Relaxed structures: Mg2SiO4

In Mg2SiO4, one Mg atom in 8 was replaced by Sr, Er or Lu. All runs used one cell of 28 atoms, in which the atoms and the lattice relaxed.

Mg2SiO4 (Fd-3m), relaxed in r2SCAN+D3(BJ):
{"group": "Fd-3m", "origin": 2, "cell": {"a": 8.033}, "sites": [["Mg", "16d", 0, 0, 0.5], ["O", "32e", 0.0057, 0.0057, 0.2443], ["Si", "8a", 0.125, 0.125, 0.125]]}

Sr substituting for Mg in Mg2SiO4 (Fd-3m), 1 in 8, relaxed in HSE06:
{"group": "P2/m", "cell": {"a": 5.827, "b": 5.841, "c": 8.191, "beta": 90.59}, "sites": [["Mg", "1a", 0, 0, 0], ["Mg", "1f", 0, 0.5, 0.5], ["Mg", "1h", 0.5, 0.5, 0.5], ["Mg", "4o", 0.2416, 0.2538, 0.745], ["O", "2m", 0.0184, 0, 0.2593], ["O", "2m", 0.4928, 0, 0.2841], ["O", "2n", 0.01, 0.5, 0.252], ["O", "2n", 0.4801, 0.5, 0.2398], ["O", "4o", 0.2236, 0.2775, 0.0048], ["O", "4o", 0.2448, 0.2407, 0.4962], ["Si", "2m", 0.2499, 0, 0.3853], ["Si", "2n", 0.2356, 0.5, 0.1276], ["Sr", "1d", 0.5, 0, 0]]}

Sr substituting for Mg in Mg2SiO4 (Fd-3m), 1 in 8, relaxed in PBEsol:
{"group": "P2/m", "cell": {"a": 5.835, "b": 5.852, "c": 8.206, "beta": 90.58}, "sites": [["Mg", "1a", 0, 0, 0], ["Mg", "1f", 0, 0.5, 0.5], ["Mg", "1h", 0.5, 0.5, 0.5], ["Mg", "4o", 0.2422, 0.2537, 0.7453], ["O", "2m", 0.0175, 0, 0.2587], ["O", "2m", 0.494, 0, 0.2836], ["O", "2n", 0.0094, 0.5, 0.2523], ["O", "2n", 0.4813, 0.5, 0.2401], ["O", "4o", 0.2238, 0.2768, 0.0041], ["O", "4o", 0.245, 0.2416, 0.4962], ["Si", "2m", 0.2499, 0, 0.3851], ["Si", "2n", 0.2359, 0.5, 0.1276], ["Sr", "1d", 0.5, 0, 0]]}

Sr substituting for Mg in Mg2SiO4 (Fd-3m), 1 in 8, relaxed in r2SCAN:
{"group": "P2/m", "cell": {"a": 5.83, "b": 5.844, "c": 8.194, "beta": 90.6}, "sites": [["Mg", "1a", 0, 0, 0], ["Mg", "1f", 0, 0.5, 0.5], ["Mg", "1h", 0.5, 0.5, 0.5], ["Mg", "4o", 0.2418, 0.2538, 0.7451], ["O", "2m", 0.018, 0, 0.259], ["O", "2m", 0.4932, 0, 0.2845], ["O", "2n", 0.0099, 0.5, 0.2522], ["O", "2n", 0.4806, 0.5, 0.2399], ["O", "4o", 0.2232, 0.2777, 0.0046], ["O", "4o", 0.2447, 0.241, 0.4962], ["Si", "2m", 0.2498, 0, 0.3853], ["Si", "2n", 0.2356, 0.5, 0.1277], ["Sr", "1d", 0.5, 0, 0]]}

Sr substituting for Mg in Mg2SiO4 (Fd-3m), 1 in 8, relaxed in r2SCAN+D3(BJ):
{"group": "P2/m", "cell": {"a": 5.808, "b": 5.823, "c": 8.165, "beta": 90.6}, "sites": [["Mg", "1a", 0, 0, 0], ["Mg", "1f", 0, 0.5, 0.5], ["Mg", "1h", 0.5, 0.5, 0.5], ["Mg", "4o", 0.2421, 0.2538, 0.7452], ["O", "2m", 0.0178, 0, 0.2587], ["O", "2m", 0.4939, 0, 0.2846], ["O", "2n", 0.0097, 0.5, 0.2523], ["O", "2n", 0.4812, 0.5, 0.24], ["O", "4o", 0.223, 0.2776, 0.0043], ["O", "4o", 0.2447, 0.2414, 0.4962], ["Si", "2m", 0.2497, 0, 0.3853], ["Si", "2n", 0.2357, 0.5, 0.1277], ["Sr", "1d", 0.5, 0, 0]]}

Sr substituting for Mg in Mg2SiO4 (Fd-3m), 1 in 8, relaxed in HISS:
{"group": "P2/m", "cell": {"a": 5.805, "b": 5.819, "c": 8.162, "beta": 90.6}, "sites": [["Mg", "1a", 0, 0, 0], ["Mg", "1f", 0, 0.5, 0.5], ["Mg", "1h", 0.5, 0.5, 0.5], ["Mg", "4o", 0.2418, 0.2538, 0.7451], ["O", "2m", 0.0189, 0, 0.2594], ["O", "2m", 0.4925, 0, 0.2844], ["O", "2n", 0.0104, 0.5, 0.2519], ["O", "2n", 0.4797, 0.5, 0.2395], ["O", "4o", 0.2234, 0.2779, 0.005], ["O", "4o", 0.2448, 0.2402, 0.4961], ["Si", "2m", 0.2499, 0, 0.3853], ["Si", "2n", 0.2355, 0.5, 0.1276], ["Sr", "1d", 0.5, 0, 0]]}

Lu substituting for Mg in Mg2SiO4 (Fd-3m), 1 in 8, spin-polarized, relaxed in HSE06:
{"group": "P2/m", "cell": {"a": 5.791, "b": 5.814, "c": 8.223, "beta": 90.75}, "sites": [["Lu", "1d", 0.5, 0, 0], ["Mg", "1a", 0, 0, 0], ["Mg", "1f", 0, 0.5, 0.5], ["Mg", "1h", 0.5, 0.5, 0.5], ["Mg", "4o", 0.2439, 0.248, 0.7472], ["O", "2m", 0.0149, 0, 0.2614], ["O", "2m", 0.4794, 0, 0.2721], ["O", "2n", 0.0095, 0.5, 0.2511], ["O", "2n", 0.4886, 0.5, 0.2468], ["O", "4o", 0.2389, 0.274, 0.0154], ["O", "4o", 0.2469, 0.2388, 0.4974], ["Si", "2m", 0.2456, 0, 0.3846], ["Si", "2n", 0.244, 0.5, 0.1361]]}

Lu substituting for Mg in Mg2SiO4 (Fd-3m), 1 in 8, spin-polarized, relaxed in PBEsol (doubtful):
{"group": "P2/m", "cell": {"a": 5.81, "b": 5.824, "c": 8.234, "beta": 90.42}, "sites": [["Lu", "1d", 0.5, 0, 0], ["Mg", "1a", 0, 0, 0], ["Mg", "1f", 0, 0.5, 0.5], ["Mg", "1h", 0.5, 0.5, 0.5], ["Mg", "4o", 0.2431, 0.2489, 0.747], ["O", "2m", 0.0152, 0, 0.2595], ["O", "2m", 0.4823, 0, 0.2685], ["O", "2n", 0.0097, 0.5, 0.2505], ["O", "2n", 0.49, 0.5, 0.2466], ["O", "4o", 0.2409, 0.272, 0.0126], ["O", "4o", 0.2477, 0.2394, 0.4971], ["Si", "2m", 0.246, 0, 0.3835], ["Si", "2n", 0.2459, 0.5, 0.1352]]}

Lu substituting for Mg in Mg2SiO4 (Fd-3m), 1 in 8, spin-polarized, relaxed in r2SCAN:
{"group": "P2/m", "cell": {"a": 5.789, "b": 5.814, "c": 8.218, "beta": 90.78}, "sites": [["Lu", "1d", 0.5, 0, 0], ["Mg", "1a", 0, 0, 0], ["Mg", "1f", 0, 0.5, 0.5], ["Mg", "1h", 0.5, 0.5, 0.5], ["Mg", "4o", 0.2444, 0.2479, 0.7478], ["O", "2m", 0.0146, 0, 0.2609], ["O", "2m", 0.4796, 0, 0.2717], ["O", "2n", 0.0092, 0.5, 0.2509], ["O", "2n", 0.4891, 0.5, 0.2469], ["O", "4o", 0.2391, 0.2738, 0.0151], ["O", "4o", 0.247, 0.2391, 0.4975], ["Si", "2m", 0.2455, 0, 0.3845], ["Si", "2n", 0.2441, 0.5, 0.136]]}

Lu substituting for Mg in Mg2SiO4 (Fd-3m), 1 in 8, spin-polarized, relaxed in r2SCAN+D3(BJ):
{"group": "P2/m", "cell": {"a": 5.767, "b": 5.795, "c": 8.184, "beta": 90.8}, "sites": [["Lu", "1d", 0.5, 0, 0], ["Mg", "1a", 0, 0, 0], ["Mg", "1f", 0, 0.5, 0.5], ["Mg", "1h", 0.5, 0.5, 0.5], ["Mg", "4o", 0.2447, 0.2479, 0.7481], ["O", "2m", 0.0143, 0, 0.2605], ["O", "2m", 0.4801, 0, 0.2719], ["O", "2n", 0.0087, 0.5, 0.2511], ["O", "2n", 0.4893, 0.5, 0.2468], ["O", "4o", 0.2387, 0.2738, 0.0146], ["O", "4o", 0.247, 0.2394, 0.4976], ["Si", "2m", 0.2454, 0, 0.3846], ["Si", "2n", 0.2438, 0.5, 0.136]]}

Lu substituting for Mg in Mg2SiO4 (Fd-3m), 1 in 8, spin-polarized, relaxed in HISS:
{"group": "P2/m", "cell": {"a": 5.766, "b": 5.793, "c": 8.188, "beta": 90.83}, "sites": [["Lu", "1d", 0.5, 0, 0], ["Mg", "1a", 0, 0, 0], ["Mg", "1f", 0, 0.5, 0.5], ["Mg", "1h", 0.5, 0.5, 0.5], ["Mg", "4o", 0.2444, 0.2481, 0.7475], ["O", "2m", 0.015, 0, 0.2613], ["O", "2m", 0.4789, 0, 0.2726], ["O", "2n", 0.0097, 0.5, 0.251], ["O", "2n", 0.4879, 0.5, 0.2465], ["O", "4o", 0.2385, 0.2746, 0.0155], ["O", "4o", 0.2467, 0.2384, 0.4972], ["Si", "2m", 0.2455, 0, 0.3846], ["Si", "2n", 0.2434, 0.5, 0.1359]]}
